Relaxed structures: TiNbCo4

In TiNbCo4, one Nb atom in 4 was replaced by V, Ta or W. All runs used one cell of 24 atoms, in which the atoms and the lattice relaxed.

V substituting for Nb in TiNbCo4 (F-43m), 1 in 4, spin-polarized, relaxed in PBE (VASP):
{"group": "P-43m", "cell": {"a": 6.654}, "sites": [["Co", "4e", 0.3761, 0.3761, 0.3761], ["Co", "12i", 0.1244, 0.1244, 0.3745], ["Nb", "3c", 0, 0.5, 0.5], ["Ti", "4e", 0.2421, 0.2421, 0.7579], ["V", "1a", 0, 0, 0]]}

Ta substituting for Nb in TiNbCo4 (F-43m), 1 in 4, spin-polarized, relaxed in PBE (VASP):
{"group": "P-43m", "cell": {"a": 6.681}, "sites": [["Co", "4e", 0.3756, 0.3756, 0.3756], ["Co", "12i", 0.124, 0.124, 0.3748], ["Nb", "3c", 0, 0.5, 0.5], ["Ta", "1a", 0, 0, 0], ["Ti", "4e", 0.2509, 0.2509, 0.7491]]}

W substituting for Nb in TiNbCo4 (F-43m), 1 in 4, spin-polarized, relaxed in PBE (VASP):
{"group": "P-43m", "cell": {"a": 6.667}, "sites": [["Co", "4e", 0.3759, 0.3759, 0.3759], ["Co", "12i", 0.1235, 0.1235, 0.3734], ["Nb", "3c", 0, 0.5, 0.5], ["Ti", "4e", 0.2465, 0.2465, 0.7535], ["W", "1a", 0, 0, 0]]}
